Relaxed structures: AgInSe2

In AgInSe2, one Ag atom in 8 was replaced by Mn or Hg. All runs used one cell of 32 atoms, in which the atoms and the lattice relaxed.

Mn substituting for Ag in AgInSe2 (P4/nmm), 1 in 8, spin-polarized, relaxed in PBEsol:
{"group": "I4mm", "cell": {"a": 7.863, "c": 22.637}, "sites": [["Ag", "2a", 0, 0, 0.9351], ["Ag", "4b", 0, 0.5, 0.4376], ["Ag", "8c", 0.2497, 0.2497, 0.8135], ["In", "2a", 0, 0, 0.1961], ["In", "2a", 0, 0, 0.6959], ["In", "4b", 0, 0.5, 0.1943], ["In", "8c", 0.2497, 0.2497, 0.557], ["Mn", "2a", 0, 0, 0.4362], ["Se", "2a", 0, 0, 0.0537], ["Se", "2a", 0, 0, 0.317], ["Se", "2a", 0, 0, 0.5625], ["Se", "2a", 0, 0, 0.8168], ["Se", "4b", 0, 0.5, 0.0653], ["Se", "4b", 0, 0.5, 0.3128], ["Se", "8c", 0.2313, 0.2313, 0.4375], ["Se", "8c", 0.2494, 0.2494, 0.1837]]}

Hg substituting for Ag in AgInSe2 (P4/nmm), 1 in 8, relaxed in PBEsol:
{"group": "I4mm", "cell": {"a": 7.871, "c": 22.789}, "sites": [["Ag", "2a", 0, 0, 0.9382], ["Ag", "4b", 0, 0.5, 0.4375], ["Ag", "8c", 0.25, 0.25, 0.3126], ["Hg", "2a", 0, 0, 0.436], ["In", "2a", 0, 0, 0.1915], ["In", "2a", 0, 0, 0.6956], ["In", "4b", 0, 0.5, 0.1947], ["In", "8c", 0.2498, 0.2498, 0.5561], ["Se", "2a", 0, 0, 0.0654], ["Se", "2a", 0, 0, 0.3101], ["Se", "2a", 0, 0, 0.5677], ["Se", "2a", 0, 0, 0.8138], ["Se", "4b", 0, 0.5, 0.0666], ["Se", "4b", 0, 0.5, 0.3129], ["Se", "8c", 0.2446, 0.2446, 0.9374], ["Se", "8c", 0.2498, 0.2498, 0.6835]]}
